Relaxed structures: HfTiSi4

One point defect at a time was put into HfTiSi4: Si vacancy (site 1 of 4); Si-on-Ti antisite; H interstitial. The perfect cell has 48 atoms. Its lattice was held, and the atoms relaxed.

HfTiSi4 (Pmma), relaxed in PBEsol:
{"group": "Pmma", "cell": {"a": 3.601, "b": 3.583, "c": 13.852}, "sites": [["Hf", "2e", 0.25, 0, 0.8901], ["Si", "2e", 0.25, 0, 0.2613], ["Si", "2e", 0.25, 0, 0.5579], ["Si", "2f", 0.25, 0.5, 0.0569], ["Si", "2f", 0.25, 0.5, 0.7383], ["Ti", "2f", 0.25, 0.5, 0.4028]]}

HfTiSi4 (Pmma), relaxed in r2SCAN+D3(BJ)-ATM:
{"group": "Pmma", "cell": {"a": 3.599, "b": 3.579, "c": 13.958}, "sites": [["Hf", "2e", 0.25, 0, 0.8893], ["Si", "2e", 0.25, 0, 0.2617], ["Si", "2e", 0.25, 0, 0.5564], ["Si", "2f", 0.25, 0.5, 0.0553], ["Si", "2f", 0.25, 0.5, 0.738], ["Ti", "2f", 0.25, 0.5, 0.4026]]}

A neutral Si vacancy (site 1 of 4) in HfTiSi4 (Pmma), 48-atom cell, relaxed in r2SCAN:
{"group": "Fmm2", "cell": {"a": 7.218, "b": 14.365, "c": 28.096}, "sites": [["Hf", "8c", 0, 0.1212, 0.8045], ["Hf", "8c", 0, 0.1264, 0.3061], ["Hf", "16e", 0.2442, 0.1256, 0.6952], ["Si", "4a", 0, 0, 0.3808], ["Si", "4a", 0, 0, 0.7266], ["Si", "4a", 0, 0, 0.8807], ["Si", "8b", 0.25, 0.25, 0.1198], ["Si", "8b", 0.25, 0.25, 0.2784], ["Si", "8c", 0, 0.1233, 0.1212], ["Si", "8c", 0, 0.1249, 0.6196], ["Si", "8c", 0, 0.125, 0.4722], ["Si", "8c", 0, 0.1252, 0.9723], ["Si", "8c", 0, 0.2465, 0.2235], ["Si", "8c", 0, 0.2494, 0.8805], ["Si", "8d", 0.22, 0, 0.2674], ["Si", "8d", 0.2488, 0, 0.1204], ["Si", "16e", 0.2491, 0.1244, 0.8805], ["Si", "16e", 0.25, 0.125, 0.0285], ["Ti", "4a", 0, 0, 0.0494], ["Ti", "4a", 0, 0, 0.5487], ["Ti", "8b", 0.25, 0.25, 0.4512], ["Ti", "8c", 0, 0.25, 0.5493], ["Ti", "8d", 0.2492, 0, 0.9515]]}

A neutral Si vacancy (site 1 of 4) in HfTiSi4 (Pmma), 48-atom cell, relaxed in PBEsol:
{"group": "Fmm2", "cell": {"a": 7.203, "b": 14.331, "c": 27.703}, "sites": [["Hf", "8c", 0, 0.1211, 0.946], ["Hf", "8c", 0, 0.1266, 0.4444], ["Hf", "16e", 0.2463, 0.1252, 0.0543], ["Si", "4a", 0, 0, 0.025], ["Si", "4a", 0, 0, 0.3693], ["Si", "4a", 0, 0, 0.8693], ["Si", "8b", 0.25, 0.25, 0.13], ["Si", "8b", 0.25, 0.25, 0.4708], ["Si", "8c", 0, 0.1234, 0.6289], ["Si", "8c", 0, 0.1248, 0.1301], ["Si", "8c", 0, 0.1251, 0.2787], ["Si", "8c", 0, 0.1252, 0.7786], ["Si", "8c", 0, 0.2473, 0.5276], ["Si", "8c", 0, 0.2493, 0.8696], ["Si", "8d", 0.2222, 0, 0.4813], ["Si", "8d", 0.2488, 0, 0.6297], ["Si", "16e", 0.2493, 0.1244, 0.8697], ["Si", "16e", 0.25, 0.125, 0.7207], ["Ti", "4a", 0, 0, 0.2015], ["Ti", "4a", 0, 0, 0.701], ["Ti", "8b", 0.25, 0.25, 0.2986], ["Ti", "8c", 0, 0.25, 0.201], ["Ti", "8d", 0.2494, 0, 0.7982]]}

A neutral Si vacancy (site 1 of 4) in HfTiSi4 (Pmma), 48-atom cell, relaxed in r2SCAN+D3(BJ)-ATM:
{"group": "Fmm2", "cell": {"a": 7.197, "b": 14.315, "c": 27.915}, "sites": [["Hf", "8c", 0, 0.1212, 0.8044], ["Hf", "8c", 0, 0.1264, 0.306], ["Hf", "16e", 0.2448, 0.1255, 0.6952], ["Si", "4a", 0, 0, 0.381], ["Si", "4a", 0, 0, 0.7263], ["Si", "4a", 0, 0, 0.8809], ["Si", "8b", 0.25, 0.25, 0.1197], ["Si", "8b", 0.25, 0.25, 0.2785], ["Si", "8c", 0, 0.1233, 0.1211], ["Si", "8c", 0, 0.1248, 0.6196], ["Si", "8c", 0, 0.125, 0.472], ["Si", "8c", 0, 0.1252, 0.9721], ["Si", "8c", 0, 0.2466, 0.2233], ["Si", "8c", 0, 0.2493, 0.8807], ["Si", "8d", 0.2205, 0, 0.2676], ["Si", "8d", 0.2488, 0, 0.1202], ["Si", "16e", 0.2491, 0.1244, 0.8806], ["Si", "16e", 0.25, 0.125, 0.0286], ["Ti", "4a", 0, 0, 0.0492], ["Ti", "4a", 0, 0, 0.5485], ["Ti", "8b", 0.25, 0.25, 0.4514], ["Ti", "8c", 0, 0.25, 0.5491], ["Ti", "8d", 0.2492, 0, 0.9517]]}

A neutral Si-on-Ti antisite in HfTiSi4 (Pmma), 48-atom cell, relaxed in r2SCAN:
{"group": "Fmm2", "cell": {"a": 7.218, "b": 14.365, "c": 28.096}, "sites": [["Hf", "8c", 0, 0.125, 0.3047], ["Hf", "8c", 0, 0.1251, 0.8047], ["Hf", "16e", 0.2499, 0.1252, 0.6951], ["Si", "4a", 0, 0, 0.0626], ["Si", "4a", 0, 0, 0.223], ["Si", "4a", 0, 0, 0.3801], ["Si", "4a", 0, 0, 0.7228], ["Si", "4a", 0, 0, 0.8799], ["Si", "8b", 0.25, 0.25, 0.1187], ["Si", "8b", 0.25, 0.25, 0.2775], ["Si", "8c", 0, 0.1243, 0.9706], ["Si", "8c", 0, 0.1262, 0.6192], ["Si", "8c", 0, 0.1264, 0.4726], ["Si", "8c", 0, 0.1287, 0.1207], ["Si", "8c", 0, 0.2499, 0.7225], ["Si", "8c", 0, 0.2499, 0.8802], ["Si", "8d", 0.2424, 0, 0.6207], ["Si", "8d", 0.2499, 0, 0.7777], ["Si", "16e", 0.2437, 0.1215, 0.027], ["Si", "16e", 0.2499, 0.1254, 0.38], ["Ti", "4a", 0, 0, 0.5492], ["Ti", "8b", 0.25, 0.25, 0.4495], ["Ti", "8c", 0, 0.2488, 0.5483], ["Ti", "8d", 0.2459, 0, 0.4495]]}

A neutral Si-on-Ti antisite in HfTiSi4 (Pmma), 48-atom cell, relaxed in PBEsol:
{"group": "Fmm2", "cell": {"a": 7.203, "b": 14.331, "c": 27.703}, "sites": [["Hf", "8c", 0, 0.1251, 0.4456], ["Hf", "8c", 0, 0.1252, 0.9456], ["Hf", "16e", 0.2498, 0.125, 0.5546], ["Si", "4a", 0, 0, 0.0281], ["Si", "4a", 0, 0, 0.3697], ["Si", "4a", 0, 0, 0.5278], ["Si", "4a", 0, 0, 0.692], ["Si", "4a", 0, 0, 0.87], ["Si", "8b", 0.25, 0.25, 0.1311], ["Si", "8b", 0.25, 0.25, 0.4717], ["Si", "8c", 0, 0.1243, 0.78], ["Si", "8c", 0, 0.1259, 0.1306], ["Si", "8c", 0, 0.126, 0.2783], ["Si", "8c", 0, 0.1281, 0.6297], ["Si", "8c", 0, 0.2498, 0.8696], ["Si", "8c", 0, 0.2498, 0.0286], ["Si", "8d", 0.2445, 0, 0.1299], ["Si", "8d", 0.2498, 0, 0.9712], ["Si", "16e", 0.2448, 0.1224, 0.7215], ["Si", "16e", 0.2499, 0.1253, 0.37], ["Ti", "4a", 0, 0, 0.2011], ["Ti", "8b", 0.25, 0.25, 0.2998], ["Ti", "8c", 0, 0.2488, 0.2018], ["Ti", "8d", 0.247, 0, 0.2999]]}

A neutral Si-on-Ti antisite in HfTiSi4 (Pmma), 48-atom cell, relaxed in r2SCAN+D3(BJ)-ATM:
{"group": "Fmm2", "cell": {"a": 7.197, "b": 14.315, "c": 27.915}, "sites": [["Hf", "8c", 0, 0.1251, 0.3047], ["Hf", "8c", 0, 0.1251, 0.8047], ["Hf", "16e", 0.25, 0.1251, 0.6951], ["Si", "4a", 0, 0, 0.0616], ["Si", "4a", 0, 0, 0.2229], ["Si", "4a", 0, 0, 0.3802], ["Si", "4a", 0, 0, 0.7226], ["Si", "4a", 0, 0, 0.8801], ["Si", "8b", 0.25, 0.25, 0.1185], ["Si", "8b", 0.25, 0.25, 0.2776], ["Si", "8c", 0, 0.1242, 0.9705], ["Si", "8c", 0, 0.1261, 0.6191], ["Si", "8c", 0, 0.1263, 0.4725], ["Si", "8c", 0, 0.1285, 0.1205], ["Si", "8c", 0, 0.2499, 0.8804], ["Si", "8c", 0, 0.2499, 0.7223], ["Si", "8d", 0.2431, 0, 0.6203], ["Si", "8d", 0.2499, 0, 0.7779], ["Si", "16e", 0.2437, 0.1215, 0.0274], ["Si", "16e", 0.2499, 0.1254, 0.3801], ["Ti", "4a", 0, 0, 0.549], ["Ti", "8b", 0.25, 0.25, 0.4498], ["Ti", "8c", 0, 0.2487, 0.5481], ["Ti", "8d", 0.2462, 0, 0.4497]]}

A neutral H interstitial in HfTiSi4 (Pmma), 48-atom cell, relaxed in r2SCAN:
49
Lattice="7.2182 0 0 3.6091 -7.1826 0 -3.6091 0 -14.048" pbc="T T T"
Si 2.707 -5.36 -13.28
Si 6.316 -5.368 -13.258
Si -0.902 -1.821 -13.325
Si 2.707 -1.789 -13.254
Hf 0.902 -7.179 -12.462
Hf 4.512 -7.179 -12.462
Hf 0.901 -3.574 -12.457
Hf 4.513 -3.574 -12.457
H -0.902 -0.51 -11.811
Si 6.316 -7.172 -10.338
Si 0.901 -5.376 -10.34
Si 4.513 -5.376 -10.34
Si 2.707 -3.583 -10.343
Si 6.316 -3.577 -10.347
Si 0.919 -1.799 -10.321
Si 4.495 -1.799 -10.321
Si 2.707 -7.156 -10.21
Ti 2.707 -5.359 -8.352
Ti 6.316 -5.379 -8.375
Ti -0.902 -1.791 -8.363
Ti 2.707 -1.783 -8.361
Si 4.512 -7.169 -7.759
Si 8.12 -7.169 -7.759
Si 0.902 -3.578 -7.775
Si 4.512 -3.578 -7.775
Si 2.707 -7.171 -6.185
Si 6.316 -7.171 -6.192
Si 2.707 -3.577 -6.2
Si 6.316 -3.585 -6.2
Ti 4.511 -5.377 -5.619
Ti 8.121 -5.377 -5.619
Ti 0.9 -1.784 -5.618
Ti 4.514 -1.784 -5.618
Si 2.707 -5.376 -3.653
Si 6.316 -5.376 -3.651
Si 2.707 -1.783 -3.653
Si 6.316 -1.785 -3.651
Si 4.511 -7.172 -3.646
Si 8.121 -7.172 -3.646
Si 0.901 -3.581 -3.649
Si 4.512 -3.581 -3.649
Hf 6.316 -7.173 -1.535
Hf 9.925 -7.167 -1.535
Hf 2.707 -3.585 -1.544
Hf 6.316 -3.586 -1.537
Si 4.507 -5.374 -0.763
Si 8.125 -5.374 -0.763
Si 0.891 -1.786 -0.779
Si 4.522 -1.786 -0.779

A neutral H interstitial in HfTiSi4 (Pmma), 48-atom cell, relaxed in PBEsol:
49
Lattice="7.2028 0 0 3.6014 -7.1653 0 -3.6014 0 -13.8516" pbc="T T T"
Si 2.701 -5.348 -13.057
Si -0.9 -1.825 -13.136
Si 6.302 -5.357 -13.038
Si 2.701 -1.783 -13.042
Hf 0.907 -7.164 -12.297
Hf 4.495 -7.164 -12.297
Hf 0.899 -3.564 -12.296
Hf 4.503 -3.564 -12.296
H -0.9 -0.614 -11.687
Si 6.302 -7.151 -10.197
Si 0.899 -5.357 -10.196
Si 4.504 -5.357 -10.196
Si 2.701 -3.57 -10.2
Si 6.302 -3.562 -10.205
Si 0.914 -1.788 -10.177
Si 4.488 -1.788 -10.177
Si 2.701 -7.126 -10.069
Ti 6.302 -5.361 -8.248
Ti 2.701 -5.341 -8.223
Ti -0.9 -1.782 -8.235
Ti 2.701 -1.776 -8.234
Si 4.503 -7.148 -7.676
Si 8.102 -7.148 -7.676
Si 0.899 -3.565 -7.691
Si 4.503 -3.565 -7.691
Si 2.701 -7.15 -6.073
Si 6.302 -7.151 -6.079
Si 2.701 -3.565 -6.088
Si 6.302 -3.572 -6.087
Ti 4.502 -5.361 -5.548
Ti 8.103 -5.361 -5.548
Ti 0.898 -1.776 -5.547
Ti 4.504 -1.776 -5.547
Si 4.501 -7.153 -3.591
Si 8.104 -7.153 -3.591
Si 2.701 -5.362 -3.601
Si 6.302 -5.362 -3.599
Si 0.899 -3.571 -3.595
Si 4.503 -3.571 -3.595
Si 2.701 -1.778 -3.601
Si 6.302 -1.78 -3.598
Hf 6.302 -7.154 -1.499
Hf 9.904 -7.146 -1.498
Hf 2.701 -3.58 -1.509
Hf 6.302 -3.58 -1.499
Si 4.499 -5.362 -0.77
Si 8.106 -5.362 -0.77
Si 0.887 -1.78 -0.802
Si 4.515 -1.78 -0.802

A neutral H interstitial in HfTiSi4 (Pmma), 48-atom cell, relaxed in r2SCAN+D3(BJ)-ATM:
49
Lattice="7.1972 0 0 3.5986 -7.1575 0 -3.5986 0 -13.9576" pbc="T T T"
Si 2.699 -5.341 -13.189
Si 6.298 -5.349 -13.167
Si -0.9 -1.815 -13.238
Si 2.699 -1.782 -13.164
Hf 0.9 -7.154 -12.382
Hf 4.498 -7.154 -12.382
Hf 0.899 -3.561 -12.378
Hf 4.499 -3.561 -12.378
H -0.9 -0.532 -11.743
Si 6.298 -7.146 -10.269
Si 0.898 -5.356 -10.27
Si 4.499 -5.356 -10.27
Si 2.699 -3.57 -10.273
Si 6.298 -3.564 -10.278
Si 0.916 -1.792 -10.251
Si 4.482 -1.792 -10.251
Si 2.699 -7.129 -10.143
Ti 6.298 -5.359 -8.314
Ti 2.699 -5.34 -8.292
Ti -0.9 -1.784 -8.303
Ti 2.699 -1.776 -8.3
Si 4.499 -7.144 -7.715
Si 8.096 -7.144 -7.715
Si 0.899 -3.565 -7.729
Si 4.499 -3.565 -7.729
Si 2.699 -3.564 -6.155
Si 6.298 -3.571 -6.156
Si 2.699 -7.145 -6.14
Si 6.298 -7.145 -6.148
Ti 4.498 -5.357 -5.589
Ti 8.097 -5.357 -5.589
Ti 0.897 -1.777 -5.588
Ti 4.5 -1.777 -5.588
Si 4.498 -7.146 -3.625
Si 8.097 -7.146 -3.625
Si 2.699 -5.356 -3.633
Si 6.298 -5.357 -3.631
Si 0.899 -3.568 -3.628
Si 4.499 -3.568 -3.628
Si 2.699 -1.777 -3.634
Si 6.298 -1.778 -3.632
Hf 6.298 -7.147 -1.523
Hf 9.896 -7.141 -1.523
Hf 2.699 -3.573 -1.533
Hf 6.298 -3.574 -1.525
Si 4.494 -5.355 -0.761
Si 8.101 -5.355 -0.761
Si 0.888 -1.779 -0.778
Si 4.509 -1.779 -0.778
